Relaxed structures: Sn4Si3Ge

Biaxial strain was applied to Sn4Si3Ge in the (0001) plane. Positive strain is tensile. The atoms and the rest of the lattice relaxed, so that the only stress is the imposed one.

Sn4Si3Ge (P3m1), relaxed in HSE06 (VASP):
{"group": "P3m1", "cell": {"a": 4.26, "c": 13.913}, "sites": [["Ge", "1a", 0, 0, 0.9153], ["Si", "1a", 0, 0, 0.0877], ["Si", "1a", 0, 0, 0.4153], ["Si", "1a", 0, 0, 0.5838], ["Sn", "1b", "1/3", "2/3", 0.1492], ["Sn", "1b", "1/3", "2/3", 0.3535], ["Sn", "1c", "2/3", "1/3", 0.6456], ["Sn", "1c", "2/3", "1/3", 0.8496]]}

Sn4Si3Ge (P3m1), -1.5% biaxial strain in the (0001) plane, relaxed in HSE06 (VASP):
{"group": "P3m1", "cell": {"a": 4.196, "c": 13.994}, "sites": [["Ge", "1a", 0, 0, 0.9161], ["Si", "1a", 0, 0, 0.0871], ["Si", "1a", 0, 0, 0.4159], ["Si", "1a", 0, 0, 0.5832], ["Sn", "1b", "1/3", "2/3", 0.15], ["Sn", "1b", "1/3", "2/3", 0.3526], ["Sn", "1c", "2/3", "1/3", 0.6464], ["Sn", "1c", "2/3", "1/3", 0.8488]]}

Sn4Si3Ge (P3m1), -1.5% biaxial strain in the (0001) plane, relaxed in PBEsol (GPAW):
{"group": "P3m1", "cell": {"a": 4.189, "c": 13.969}, "sites": [["Ge", "1a", 0, 0, 0.9159], ["Si", "1a", 0, 0, 0.0873], ["Si", "1a", 0, 0, 0.4158], ["Si", "1a", 0, 0, 0.5833], ["Sn", "1b", "1/3", "2/3", 0.1503], ["Sn", "1b", "1/3", "2/3", 0.3524], ["Sn", "1c", "2/3", "1/3", 0.6466], ["Sn", "1c", "2/3", "1/3", 0.8484]]}

Sn4Si3Ge (P3m1), -1.5% biaxial strain in the (0001) plane, relaxed in r2SCAN (VASP):
{"group": "P3m1", "cell": {"a": 4.202, "c": 14.024}, "sites": [["Ge", "1a", 0, 0, 0.9163], ["Si", "1a", 0, 0, 0.0868], ["Si", "1a", 0, 0, 0.4161], ["Si", "1a", 0, 0, 0.583], ["Sn", "1b", "1/3", "2/3", 0.1499], ["Sn", "1b", "1/3", "2/3", 0.3526], ["Sn", "1c", "2/3", "1/3", 0.6464], ["Sn", "1c", "2/3", "1/3", 0.8488]]}

Sn4Si3Ge (P3m1), -0.75% biaxial strain in the (0001) plane, relaxed in HSE06 (VASP):
{"group": "P3m1", "cell": {"a": 4.228, "c": 13.953}, "sites": [["Ge", "1a", 0, 0, 0.9157], ["Si", "1a", 0, 0, 0.0874], ["Si", "1a", 0, 0, 0.4156], ["Si", "1a", 0, 0, 0.5835], ["Sn", "1b", "1/3", "2/3", 0.1496], ["Sn", "1b", "1/3", "2/3", 0.3531], ["Sn", "1c", "2/3", "1/3", 0.6459], ["Sn", "1c", "2/3", "1/3", 0.8492]]}

Sn4Si3Ge (P3m1), -0.75% biaxial strain in the (0001) plane, relaxed in PBEsol (GPAW):
{"group": "P3m1", "cell": {"a": 4.221, "c": 13.921}, "sites": [["Ge", "1a", 0, 0, 0.9155], ["Si", "1a", 0, 0, 0.0877], ["Si", "1a", 0, 0, 0.4154], ["Si", "1a", 0, 0, 0.5836], ["Sn", "1b", "1/3", "2/3", 0.1498], ["Sn", "1b", "1/3", "2/3", 0.3529], ["Sn", "1c", "2/3", "1/3", 0.6461], ["Sn", "1c", "2/3", "1/3", 0.8489]]}

Sn4Si3Ge (P3m1), -0.75% biaxial strain in the (0001) plane, relaxed in r2SCAN (VASP):
{"group": "P3m1", "cell": {"a": 4.234, "c": 13.981}, "sites": [["Ge", "1a", 0, 0, 0.916], ["Si", "1a", 0, 0, 0.0871], ["Si", "1a", 0, 0, 0.4158], ["Si", "1a", 0, 0, 0.5833], ["Sn", "1b", "1/3", "2/3", 0.1495], ["Sn", "1b", "1/3", "2/3", 0.353], ["Sn", "1c", "2/3", "1/3", 0.646], ["Sn", "1c", "2/3", "1/3", 0.8493]]}

Sn4Si3Ge (P3m1), +0.75% biaxial strain in the (0001) plane, relaxed in HSE06 (VASP):
{"group": "P3m1", "cell": {"a": 4.292, "c": 13.878}, "sites": [["Ge", "1a", 0, 0, 0.915], ["Si", "1a", 0, 0, 0.088], ["Si", "1a", 0, 0, 0.4151], ["Si", "1a", 0, 0, 0.5841], ["Sn", "1b", "1/3", "2/3", 0.1488], ["Sn", "1b", "1/3", "2/3", 0.3539], ["Sn", "1c", "2/3", "1/3", 0.6452], ["Sn", "1c", "2/3", "1/3", 0.85]]}

Sn4Si3Ge (P3m1), +0.75% biaxial strain in the (0001) plane, relaxed in PBEsol (GPAW):
{"group": "P3m1", "cell": {"a": 4.284, "c": 13.826}, "sites": [["Ge", "1a", 0, 0, 0.9147], ["Si", "1a", 0, 0, 0.0883], ["Si", "1a", 0, 0, 0.4148], ["Si", "1a", 0, 0, 0.5843], ["Sn", "1b", "1/3", "2/3", 0.1489], ["Sn", "1b", "1/3", "2/3", 0.3539], ["Sn", "1c", "2/3", "1/3", 0.6452], ["Sn", "1c", "2/3", "1/3", 0.8499]]}

Sn4Si3Ge (P3m1), +0.75% biaxial strain in the (0001) plane, relaxed in r2SCAN (VASP):
{"group": "P3m1", "cell": {"a": 4.298, "c": 13.902}, "sites": [["Ge", "1a", 0, 0, 0.9153], ["Si", "1a", 0, 0, 0.0877], ["Si", "1a", 0, 0, 0.4152], ["Si", "1a", 0, 0, 0.5839], ["Sn", "1b", "1/3", "2/3", 0.1487], ["Sn", "1b", "1/3", "2/3", 0.3539], ["Sn", "1c", "2/3", "1/3", 0.6452], ["Sn", "1c", "2/3", "1/3", 0.8501]]}

Sn4Si3Ge (P3m1), +1.5% biaxial strain in the (0001) plane, relaxed in HSE06 (VASP):
{"group": "P3m1", "cell": {"a": 4.324, "c": 13.848}, "sites": [["Ge", "1a", 0, 0, 0.9147], ["Si", "1a", 0, 0, 0.0882], ["Si", "1a", 0, 0, 0.4149], ["Si", "1a", 0, 0, 0.5844], ["Sn", "1b", "1/3", "2/3", 0.1485], ["Sn", "1b", "1/3", "2/3", 0.3542], ["Sn", "1c", "2/3", "1/3", 0.6449], ["Sn", "1c", "2/3", "1/3", 0.8503]]}

Sn4Si3Ge (P3m1), +1.5% biaxial strain in the (0001) plane, relaxed in PBEsol (GPAW):
{"group": "P3m1", "cell": {"a": 4.316, "c": 13.777}, "sites": [["Ge", "1a", 0, 0, 0.9143], ["Si", "1a", 0, 0, 0.0887], ["Si", "1a", 0, 0, 0.4145], ["Si", "1a", 0, 0, 0.5847], ["Sn", "1b", "1/3", "2/3", 0.1485], ["Sn", "1b", "1/3", "2/3", 0.3545], ["Sn", "1c", "2/3", "1/3", 0.6446], ["Sn", "1c", "2/3", "1/3", 0.8503]]}

Sn4Si3Ge (P3m1), +1.5% biaxial strain in the (0001) plane, relaxed in r2SCAN (VASP):
{"group": "P3m1", "cell": {"a": 4.33, "c": 13.864}, "sites": [["Ge", "1a", 0, 0, 0.915], ["Si", "1a", 0, 0, 0.088], ["Si", "1a", 0, 0, 0.415], ["Si", "1a", 0, 0, 0.5841], ["Sn", "1b", "1/3", "2/3", 0.1483], ["Sn", "1b", "1/3", "2/3", 0.3543], ["Sn", "1c", "2/3", "1/3", 0.6448], ["Sn", "1c", "2/3", "1/3", 0.8505]]}

Sn4Si3Ge (P3m1), +1.5% biaxial strain in the (0001) plane, other dimensions held, relaxed in HSE06 (VASP):
{"group": "P3m1", "cell": {"a": 4.324, "c": 13.913}, "sites": [["Ge", "1a", 0, 0, 0.9148], ["Si", "1a", 0, 0, 0.088], ["Si", "1a", 0, 0, 0.4151], ["Si", "1a", 0, 0, 0.5842], ["Sn", "1b", "1/3", "2/3", 0.1486], ["Sn", "1b", "1/3", "2/3", 0.354], ["Sn", "1c", "2/3", "1/3", 0.6451], ["Sn", "1c", "2/3", "1/3", 0.8502]]}

Sn4Si3Ge (P3m1), +1.5% biaxial strain in the (0001) plane, other dimensions held, relaxed in PBEsol (GPAW):
{"group": "P3m1", "cell": {"a": 4.316, "c": 13.874}, "sites": [["Ge", "1a", 0, 0, 0.9146], ["Si", "1a", 0, 0, 0.0883], ["Si", "1a", 0, 0, 0.4148], ["Si", "1a", 0, 0, 0.5843], ["Sn", "1b", "1/3", "2/3", 0.1488], ["Sn", "1b", "1/3", "2/3", 0.3541], ["Sn", "1c", "2/3", "1/3", 0.645], ["Sn", "1c", "2/3", "1/3", 0.8501]]}

Sn4Si3Ge (P3m1), +1.5% biaxial strain in the (0001) plane, other dimensions held, relaxed in r2SCAN (VASP):
{"group": "P3m1", "cell": {"a": 4.33, "c": 13.942}, "sites": [["Ge", "1a", 0, 0, 0.9152], ["Si", "1a", 0, 0, 0.0877], ["Si", "1a", 0, 0, 0.4152], ["Si", "1a", 0, 0, 0.5839], ["Sn", "1b", "1/3", "2/3", 0.1485], ["Sn", "1b", "1/3", "2/3", 0.3541], ["Sn", "1c", "2/3", "1/3", 0.645], ["Sn", "1c", "2/3", "1/3", 0.8504]]}
